K4CuAs2 (R-3m)

This crystal was modelled from K4ZnAs2 (R-3m) by replacing Zn by Cu.

How was it computed?
VASP relaxed the cell in PBEsol, with PBE PAW potentials (K_sv, Cu, As), a 500 eV cutoff, Gaussian smearing of 0.1 eV. That geometry also served for LAK (VASP). A copy was also relaxed with the machine-learned potential PET-OMat-S.

Computing times, on virtual CPUs of a shared server
Method | k-points | One run
PBEsol (VASP) | 8×8×8 | 4.3 min on 4 CPUs
LAK (VASP) | 8×8×8 | 23 min on 8 CPUs
PET-OMat-S | n/a | under 1 s on 1 CPU
One run is the wall time to compute the 7-atom cell from scratch, at fixed geometry with those k-points, plus any analysis of its bands, orbitals and charges, which differs between methods.

The density of states is a broadened average over interpolated bands, and can be 20% or more from the value at the Fermi level itself. The spins were started parallel, and another order may lie lower.

Where are the atoms?
data_K4CuAs2
_symmetry_space_group_name_H-M 'R-3m'
_symmetry_Int_Tables_number 166
_cell_length_a 5.584
_cell_length_b 5.584
_cell_length_c 26.936
_cell_angle_alpha 90
_cell_angle_beta 90
_cell_angle_gamma 120
loop_
_atom_site_label
_atom_site_fract_x
_atom_site_fract_y
_atom_site_fract_z
K1 0 0 0.3759
K2 0 0 0.2076
Cu1 0 0 0
As1 0 0 0.0834

What does the calculation predict?
Property | PBEsol | PET-OMat-S | LAK
Formation energy (eV/atom) | −0.285 | −0.332 | n/a
Spin moment per atom (μB) | 0.14 | n/a | 0.14
Volume per atom (Å³) | 34.63 | 36.34 | n/a
Bulk modulus (GPa) | n/a | 15 | n/a
Density of states at E_F (states/eV per atom) | 0.58 | n/a | 0.38

It has no band gap in PBEsol, and the states at the Fermi level are mainly As p and Cu d. In GPAW, PBEsol converged to another spin state.

What is known of its stability?
At 0 K, PET-OMat-S finds no imaginary vibration in a supercell of 28 atoms.